Relaxed structures: In4Se5S

A uniaxial stress strained In4Se5S along [010]. Positive strain is tensile. Indices refer to the conventional cell of the ordered crystal (Cm). The atoms and the rest of the lattice relaxed, so that the only stress is the imposed one.

In4Se5S (Cm), relaxed in LDA (SIESTA):
{"group": "Cm", "cell": {"a": 17.948, "b": 3.902, "c": 6.898, "beta": 96.78}, "sites": [["In", "2a", 0.0095, 0, 0.0007], ["In", "2a", 0.0098, 0.5, 0.51], ["In", "2a", 0.299, 0, 0.1207], ["In", "2a", 0.3006, 0.5, 0.6201], ["S", "2a", 0.0765, 0, 0.6999], ["Se", "2a", 0.0837, 0.5, 0.2024], ["Se", "2a", 0.2245, 0.5, 0.9245], ["Se", "2a", 0.2246, 0, 0.4283], ["Se", "2a", 0.4041, 0, 0.8667], ["Se", "2a", 0.4044, 0.5, 0.3667]]}

In4Se5S (Cm), -2.4% uniaxial strain along [010], relaxed in r2SCAN+D3(BJ) (our DFT code):
{"group": "Cm", "cell": {"a": 19.036, "b": 3.815, "c": 6.977, "beta": 96.25}, "sites": [["In", "2a", 0.0059, 0, 0.9899], ["In", "2a", 0.0061, 0.5, 0.4963], ["In", "2a", 0.3038, 0, 0.1274], ["In", "2a", 0.304, 0.5, 0.6263], ["S", "2a", 0.0677, 0, 0.6906], ["Se", "2a", 0.0759, 0.5, 0.1935], ["Se", "2a", 0.2328, 0, 0.4313], ["Se", "2a", 0.2332, 0.5, 0.93], ["Se", "2a", 0.4034, 0.5, 0.3773], ["Se", "2a", 0.4037, 0, 0.8774]]}

In4Se5S (Cm), -2.4% uniaxial strain along [010], relaxed in rVV10 (our DFT code):
{"group": "Cm", "cell": {"a": 18.888, "b": 3.906, "c": 7.148, "beta": 95.72}, "sites": [["In", "2a", 0.1991, 0, 0.3776], ["In", "2a", 0.1999, 0.5, 0.8769], ["In", "2a", 0.4909, 0, 0.5012], ["In", "2a", 0.4914, 0.5, 0.0086], ["S", "2a", 0.4275, 0.5, 0.3082], ["Se", "2a", 0.0956, 0, 0.6186], ["Se", "2a", 0.0957, 0.5, 0.1185], ["Se", "2a", 0.2721, 0, 0.0732], ["Se", "2a", 0.2722, 0.5, 0.571], ["Se", "2a", 0.4191, 0, 0.806]]}

In4Se5S (Cm), -2.4% uniaxial strain along [010], relaxed in HSE06+D3(BJ) (our DFT code):
{"group": "Cm", "cell": {"a": 18.455, "b": 3.777, "c": 6.908, "beta": 96.37}, "sites": [["In", "2a", 0.0078, 0, 0.9921], ["In", "2a", 0.0082, 0.5, 0.4986], ["In", "2a", 0.3014, 0, 0.1259], ["In", "2a", 0.3026, 0.5, 0.6255], ["S", "2a", 0.0714, 0, 0.6932], ["Se", "2a", 0.0797, 0.5, 0.1957], ["Se", "2a", 0.2291, 0.5, 0.9271], ["Se", "2a", 0.2292, 0, 0.43], ["Se", "2a", 0.4035, 0, 0.8763], ["Se", "2a", 0.4037, 0.5, 0.3758]]}

In4Se5S (Cm), -2.4% uniaxial strain along [010], relaxed in LDA (SIESTA):
{"group": "Cm", "cell": {"a": 18.121, "b": 3.807, "c": 6.954, "beta": 96.63}, "sites": [["In", "2a", 0.0096, 0, 0.9931], ["In", "2a", 0.0099, 0.5, 0.5017], ["In", "2a", 0.2997, 0, 0.1264], ["In", "2a", 0.3012, 0.5, 0.6256], ["S", "2a", 0.0762, 0, 0.6955], ["Se", "2a", 0.0837, 0.5, 0.198], ["Se", "2a", 0.2249, 0.5, 0.9268], ["Se", "2a", 0.2249, 0, 0.4305], ["Se", "2a", 0.4033, 0, 0.8715], ["Se", "2a", 0.4034, 0.5, 0.3711]]}

In4Se5S (Cm), -1.2% uniaxial strain along [010], relaxed in r2SCAN+D3(BJ) (our DFT code):
{"group": "Cm", "cell": {"a": 18.978, "b": 3.862, "c": 6.952, "beta": 96.16}, "sites": [["In", "2a", 0.0058, 0, 0.9938], ["In", "2a", 0.0059, 0.5, 0.5005], ["In", "2a", 0.3035, 0, 0.1237], ["In", "2a", 0.3036, 0.5, 0.6225], ["S", "2a", 0.0677, 0, 0.6925], ["Se", "2a", 0.0758, 0.5, 0.1955], ["Se", "2a", 0.2328, 0, 0.4295], ["Se", "2a", 0.2332, 0.5, 0.9284], ["Se", "2a", 0.4039, 0.5, 0.3769], ["Se", "2a", 0.4043, 0, 0.8769]]}

In4Se5S (Cm), -1.2% uniaxial strain along [010], relaxed in rVV10 (our DFT code):
{"group": "Cm", "cell": {"a": 18.818, "b": 3.954, "c": 7.124, "beta": 95.63}, "sites": [["In", "2a", 0.0086, 0, 0.995], ["In", "2a", 0.009, 0.5, 0.5025], ["In", "2a", 0.2996, 0, 0.1195], ["In", "2a", 0.3004, 0.5, 0.6189], ["S", "2a", 0.0726, 0, 0.6937], ["Se", "2a", 0.0809, 0.5, 0.1959], ["Se", "2a", 0.2277, 0, 0.4273], ["Se", "2a", 0.2278, 0.5, 0.9251], ["Se", "2a", 0.4049, 0, 0.8812], ["Se", "2a", 0.405, 0.5, 0.3811]]}

In4Se5S (Cm), -1.2% uniaxial strain along [010], relaxed in HSE06+D3(BJ) (our DFT code):
{"group": "Cm", "cell": {"a": 18.389, "b": 3.824, "c": 6.883, "beta": 96.32}, "sites": [["In", "2a", 0.0078, 0, 0.9955], ["In", "2a", 0.0081, 0.5, 0.5022], ["In", "2a", 0.3012, 0, 0.123], ["In", "2a", 0.302, 0.5, 0.6222], ["S", "2a", 0.0714, 0, 0.6946], ["Se", "2a", 0.0797, 0.5, 0.1974], ["Se", "2a", 0.2291, 0, 0.4286], ["Se", "2a", 0.2292, 0.5, 0.9261], ["Se", "2a", 0.4041, 0.5, 0.3749], ["Se", "2a", 0.4042, 0, 0.8755]]}

In4Se5S (Cm), -1.2% uniaxial strain along [010], relaxed in LDA (SIESTA):
{"group": "Cm", "cell": {"a": 18.039, "b": 3.854, "c": 6.928, "beta": 96.72}, "sites": [["In", "2a", 0.0095, 0, 0.9967], ["In", "2a", 0.0099, 0.5, 0.5057], ["In", "2a", 0.2993, 0, 0.1234], ["In", "2a", 0.3009, 0.5, 0.6229], ["S", "2a", 0.0763, 0, 0.6976], ["Se", "2a", 0.0837, 0.5, 0.2002], ["Se", "2a", 0.2247, 0.5, 0.9255], ["Se", "2a", 0.2248, 0, 0.4294], ["Se", "2a", 0.4036, 0, 0.8695], ["Se", "2a", 0.4039, 0.5, 0.3693]]}

In4Se5S (Cm), +1.2% uniaxial strain along [010], relaxed in r2SCAN+D3(BJ) (our DFT code):
{"group": "Cm", "cell": {"a": 18.859, "b": 3.956, "c": 6.899, "beta": 95.94}, "sites": [["In", "2a", 0.0057, 0.5, 0.509], ["In", "2a", 0.0058, 0, 0.0018], ["In", "2a", 0.3025, 0.5, 0.6146], ["In", "2a", 0.3027, 0, 0.1159], ["S", "2a", 0.0677, 0, 0.6965], ["Se", "2a", 0.0757, 0.5, 0.1999], ["Se", "2a", 0.2327, 0, 0.4257], ["Se", "2a", 0.2332, 0.5, 0.9248], ["Se", "2a", 0.4051, 0.5, 0.376], ["Se", "2a", 0.4056, 0, 0.8759]]}

In4Se5S (Cm), +1.2% uniaxial strain along [010], relaxed in rVV10 (our DFT code):
{"group": "Cm", "cell": {"a": 18.682, "b": 4.05, "c": 7.076, "beta": 95.42}, "sites": [["In", "2a", 0.0087, 0, 0.0026], ["In", "2a", 0.0089, 0.5, 0.5105], ["In", "2a", 0.2984, 0, 0.1115], ["In", "2a", 0.2992, 0.5, 0.6111], ["S", "2a", 0.0729, 0, 0.6979], ["Se", "2a", 0.0811, 0.5, 0.2001], ["Se", "2a", 0.2274, 0.5, 0.9212], ["Se", "2a", 0.2275, 0, 0.4235], ["Se", "2a", 0.4063, 0, 0.8808], ["Se", "2a", 0.4063, 0.5, 0.3808]]}

In4Se5S (Cm), +1.2% uniaxial strain along [010], relaxed in HSE06+D3(BJ) (our DFT code):
{"group": "Cm", "cell": {"a": 18.27, "b": 3.917, "c": 6.83, "beta": 96.3}, "sites": [["In", "2a", 0.0077, 0, 0.0029], ["In", "2a", 0.0078, 0.5, 0.5101], ["In", "2a", 0.3004, 0, 0.1161], ["In", "2a", 0.3013, 0.5, 0.6155], ["S", "2a", 0.0713, 0, 0.6984], ["Se", "2a", 0.0794, 0.5, 0.2012], ["Se", "2a", 0.2292, 0.5, 0.9231], ["Se", "2a", 0.2292, 0, 0.4257], ["Se", "2a", 0.4052, 0, 0.8737], ["Se", "2a", 0.4052, 0.5, 0.3734]]}

In4Se5S (Cm), +1.2% uniaxial strain along [010], relaxed in LDA (SIESTA):
{"group": "Cm", "cell": {"a": 17.842, "b": 3.947, "c": 6.867, "beta": 96.89}, "sites": [["In", "2a", 0.0096, 0, 0.0047], ["In", "2a", 0.0097, 0.5, 0.5146], ["In", "2a", 0.2988, 0, 0.1184], ["In", "2a", 0.3001, 0.5, 0.6174], ["S", "2a", 0.0768, 0, 0.7021], ["Se", "2a", 0.0839, 0.5, 0.205], ["Se", "2a", 0.2242, 0, 0.4275], ["Se", "2a", 0.2243, 0.5, 0.9239], ["Se", "2a", 0.4047, 0, 0.8632], ["Se", "2a", 0.4047, 0.5, 0.3635]]}

In4Se5S (Cm), +2.4% uniaxial strain along [010], relaxed in r2SCAN+D3(BJ) (our DFT code):
{"group": "Cm", "cell": {"a": 18.8, "b": 4.003, "c": 6.873, "beta": 95.82}, "sites": [["In", "2a", 0.0055, 0.5, 0.5135], ["In", "2a", 0.0059, 0, 0.006], ["In", "2a", 0.3019, 0.5, 0.6102], ["In", "2a", 0.3022, 0, 0.1117], ["S", "2a", 0.0677, 0, 0.6988], ["Se", "2a", 0.0757, 0.5, 0.2023], ["Se", "2a", 0.2326, 0, 0.4234], ["Se", "2a", 0.2332, 0.5, 0.9227], ["Se", "2a", 0.4057, 0.5, 0.3758], ["Se", "2a", 0.4064, 0, 0.8757]]}

In4Se5S (Cm), +2.4% uniaxial strain along [010], relaxed in rVV10 (our DFT code):
{"group": "Cm", "cell": {"a": 18.615, "b": 4.098, "c": 7.053, "beta": 95.35}, "sites": [["In", "2a", 0.0088, 0.5, 0.5143], ["In", "2a", 0.0088, 0, 0.0062], ["In", "2a", 0.2977, 0, 0.1076], ["In", "2a", 0.2986, 0.5, 0.6073], ["S", "2a", 0.0731, 0, 0.7], ["Se", "2a", 0.0812, 0.5, 0.2023], ["Se", "2a", 0.2272, 0.5, 0.9193], ["Se", "2a", 0.2273, 0, 0.4216], ["Se", "2a", 0.407, 0, 0.8807], ["Se", "2a", 0.407, 0.5, 0.3808]]}

In4Se5S (Cm), +2.4% uniaxial strain along [010], relaxed in HSE06+D3(BJ) (our DFT code):
{"group": "Cm", "cell": {"a": 18.205, "b": 3.963, "c": 6.803, "beta": 96.28}, "sites": [["In", "2a", 0.0077, 0, 0.0067], ["In", "2a", 0.0078, 0.5, 0.5141], ["In", "2a", 0.2999, 0, 0.1125], ["In", "2a", 0.3008, 0.5, 0.6118], ["S", "2a", 0.0713, 0, 0.7005], ["Se", "2a", 0.0794, 0.5, 0.2034], ["Se", "2a", 0.2291, 0.5, 0.9215], ["Se", "2a", 0.2291, 0, 0.424], ["Se", "2a", 0.4057, 0.5, 0.3727], ["Se", "2a", 0.4058, 0, 0.8729]]}

In4Se5S (Cm), +2.4% uniaxial strain along [010], relaxed in LDA (SIESTA):
{"group": "Cm", "cell": {"a": 17.748, "b": 3.994, "c": 6.835, "beta": 97.06}, "sites": [["In", "2a", 0.2002, 0, 0.3853], ["In", "2a", 0.2015, 0.5, 0.8841], ["In", "2a", 0.4903, 0, 0.4809], ["In", "2a", 0.4904, 0.5, 0.9914], ["S", "2a", 0.423, 0.5, 0.2953], ["Se", "2a", 0.0949, 0.5, 0.1402], ["Se", "2a", 0.095, 0, 0.6396], ["Se", "2a", 0.2759, 0, 0.0771], ["Se", "2a", 0.2761, 0.5, 0.5736], ["Se", "2a", 0.416, 0, 0.7924]]}

In4Se5S (Cm), +2.4% uniaxial strain along [010], other dimensions held, relaxed in r2SCAN+D3(BJ) (our DFT code):
{"group": "Cm", "cell": {"a": 18.921, "b": 4.003, "c": 6.927, "beta": 96.05}, "sites": [["In", "2a", 0.0053, 0.5, 0.5121], ["In", "2a", 0.0056, 0, 0.0047], ["In", "2a", 0.3022, 0.5, 0.6098], ["In", "2a", 0.3025, 0, 0.1111], ["S", "2a", 0.0667, 0, 0.6993], ["Se", "2a", 0.0747, 0.5, 0.2028], ["Se", "2a", 0.2336, 0, 0.4215], ["Se", "2a", 0.2342, 0.5, 0.921], ["Se", "2a", 0.4056, 0.5, 0.379], ["Se", "2a", 0.4063, 0, 0.8788]]}

In4Se5S (Cm), +2.4% uniaxial strain along [010], other dimensions held, relaxed in rVV10 (our DFT code):
{"group": "Cm", "cell": {"a": 18.753, "b": 4.098, "c": 7.099, "beta": 95.57}, "sites": [["In", "2a", 0.0086, 0.5, 0.513], ["In", "2a", 0.0086, 0, 0.005], ["In", "2a", 0.298, 0, 0.1072], ["In", "2a", 0.2989, 0.5, 0.6071], ["S", "2a", 0.0721, 0, 0.7004], ["Se", "2a", 0.0803, 0.5, 0.2025], ["Se", "2a", 0.2282, 0.5, 0.9179], ["Se", "2a", 0.2284, 0, 0.4201], ["Se", "2a", 0.4068, 0, 0.8834], ["Se", "2a", 0.4069, 0.5, 0.3835]]}

In4Se5S (Cm), +2.4% uniaxial strain along [010], other dimensions held, relaxed in HSE06+D3(BJ) (our DFT code):
{"group": "Cm", "cell": {"a": 18.338, "b": 3.963, "c": 6.856, "beta": 96.3}, "sites": [["In", "2a", 0.0075, 0, 0.0046], ["In", "2a", 0.0075, 0.5, 0.512], ["In", "2a", 0.3003, 0, 0.1125], ["In", "2a", 0.301, 0.5, 0.612], ["S", "2a", 0.0703, 0, 0.6997], ["Se", "2a", 0.0784, 0.5, 0.2026], ["Se", "2a", 0.2302, 0.5, 0.9209], ["Se", "2a", 0.2302, 0, 0.423], ["Se", "2a", 0.4057, 0.5, 0.3763], ["Se", "2a", 0.4057, 0, 0.8765]]}

In4Se5S (Cm), +2.4% uniaxial strain along [010], other dimensions held, relaxed in LDA (SIESTA):
{"group": "Cm", "cell": {"a": 17.948, "b": 3.994, "c": 6.899, "beta": 96.79}, "sites": [["In", "2a", 0.2001, 0, 0.3847], ["In", "2a", 0.2011, 0.5, 0.8838], ["In", "2a", 0.4907, 0.5, 0.9955], ["In", "2a", 0.4907, 0, 0.4857], ["S", "2a", 0.4246, 0.5, 0.2986], ["Se", "2a", 0.0949, 0.5, 0.1331], ["Se", "2a", 0.095, 0, 0.6325], ["Se", "2a", 0.2744, 0, 0.0765], ["Se", "2a", 0.2745, 0.5, 0.5738], ["Se", "2a", 0.4173, 0, 0.7957]]}
